Computed properties of HfPdGa (P-62m)

This crystal was modelled from HfRhGa (P-62m) by replacing Rh by Pd.

Method
We optimised the atoms and lattice with plane-wave r2SCAN in our DFT code, keeping the symmetry. For comparison we relaxed it with the hybrid HSE06 (our DFT code) and PBEsol (our DFT code).

Computing times, on virtual CPUs of a shared AMD EPYC server
Method | k-points | One run
r2SCAN (our DFT code) | 5×5×9 | 78 s on 1 CPU
PBEsol (our DFT code) | 5×5×9 | 41 s on 1 CPU
r2SCAN+SOC (our DFT code) | 5×5×9 | 89 s on 2 CPUs
OFR2 (VASP) | 5×5×9 | not given
HSE06 (our DFT code) | 5×5×9 | 73 s on 8 CPUs
One run is the wall time to compute the 9-atom cell from scratch, at fixed geometry with those k-points, plus any analysis of its bands, orbitals and charges, which differs between methods.

A machine-learned potential finds that this structure, once disturbed, distorts and gains at least 6 meV per atom. HSE06 tends to make a metal's bands too wide and its moments too large, so a GGA is often nearer to measurement. The density of states is a broadened average over interpolated bands, and can be 20% or more from the value at the Fermi level itself.

Structure
The crystal is hexagonal (P-62m). Its primitive cell in JSON:
{"lattice_angstrom": [[7.1676, 0.0, 0.0], [-3.5838, 6.2074, 0.0], [0.0, 0.0, 3.4528]], "species": ["Ga", "Ga", "Ga", "Pd", "Pd", "Pd", "Hf", "Hf", "Hf"], "fractional": [[0.0, 0.2682, 0.5], [0.2682, 0.0, 0.5], [0.7318, 0.7318, 0.5], [0.0, 0.0, 0.0], [0.6667, 0.3333, 0.5], [0.3333, 0.6667, 0.5], [0.0, 0.6042, 0.0], [0.6042, 0.0, 0.0], [0.3958, 0.3958, 0.0]]}

Properties
Method | Formation energy (eV/atom) | Volume per atom (Å³) | Bulk modulus (GPa) | Density of states at E_F (states/eV per atom)
r2SCAN | −0.743 | 17.07 | 158 | 0.30
HSE06 | −0.845 | 17.17 | 156 | 0.22
PBEsol | −0.746 | 16.77 | 159 | 0.37

It has no band gap in r2SCAN. It has none in HSE06 either.

Experiment
A sample of this composition has been made, with a cell that fits P-62c (Demchyna et al., 2006).

Stability
At 0 K, PBEsol finds no imaginary vibration at the zone centre, though the machine-learned potential MACE-MPA-0 finds it unstable, with imaginary vibration in a supercell of 36 atoms (down to 28i cm⁻¹).